Crystal record: Ti5Au (C2/m)

This crystal was built from V5Pt (C2/m) by replacing V by Nb, then replacing Pt by Au, then replacing Nb by Ti.

Method
Structure relaxed by r2SCAN in our DFT code. Also run on that structure: the hybrid HSE06 (our DFT code). Relaxed separately: PBEsol (our DFT code) and the machine-learned potential PET-MAD-S 1.6.

Computing times, on virtual CPUs of a shared AMD EPYC server
Method | k-points | One run
r2SCAN (our DFT code) | 12×12×7 | 1.7 min on 2 CPUs
r2SCAN (VASP) | 12×12×7 | not given
PBEsol (our DFT code) | 12×12×7 | 68 s on 1 CPU
HSE06 (our DFT code) | 10×10×6 | 1.8 min on 8 CPUs
PET-MAD-S 1.6 | n/a | under 1 s on 1 CPU
One run is the wall time to compute the 6-atom cell from scratch, at fixed geometry with those k-points, plus any analysis of its bands, orbitals and charges, which differs between methods.

A machine-learned potential finds that this structure, once disturbed, distorts and gains at least 12 meV per atom. HSE06 tends to make a metal's bands too wide and its moments too large, so a GGA is often nearer to measurement. The density of states is a broadened average over interpolated bands, and can be 20% or more from the value at the Fermi level itself.

Structure
data_Ti5Au
_symmetry_space_group_name_H-M 'C2/m'
_symmetry_Int_Tables_number 12
_cell_length_a 9.686
_cell_length_b 3.605
_cell_length_c 6.094
_cell_angle_alpha 90
_cell_angle_beta 108.55
_cell_angle_gamma 90
loop_
_atom_site_label
_atom_site_fract_x
_atom_site_fract_y
_atom_site_fract_z
Ti1 0 0 0
Ti2 0.3294 0 0.6692
Ti3 0.3325 0 0.1604
Au1 0 0 0.5

Properties
Property | r2SCAN | HSE06 | PBEsol | PET-MAD-S 1.6
Formation energy (eV/atom) | −0.145 | n/a | −0.169 | −0.168
Volume per atom (Å³) | 16.81 | n/a | 16.25 | 16.96
Bulk modulus (GPa) | n/a | n/a | n/a | 114
Density of states at E_F (states/eV per atom) | 1.55 | 1.03 | 1.66 | n/a
Highest phonon at Γ (cm⁻¹) | n/a | n/a | 262 | 248

It has no band gap in r2SCAN, and the states at the Fermi level are mainly Ti d. It has none in HSE06 either.

Stability
At 0 K, PBEsol finds no imaginary vibration at the zone centre.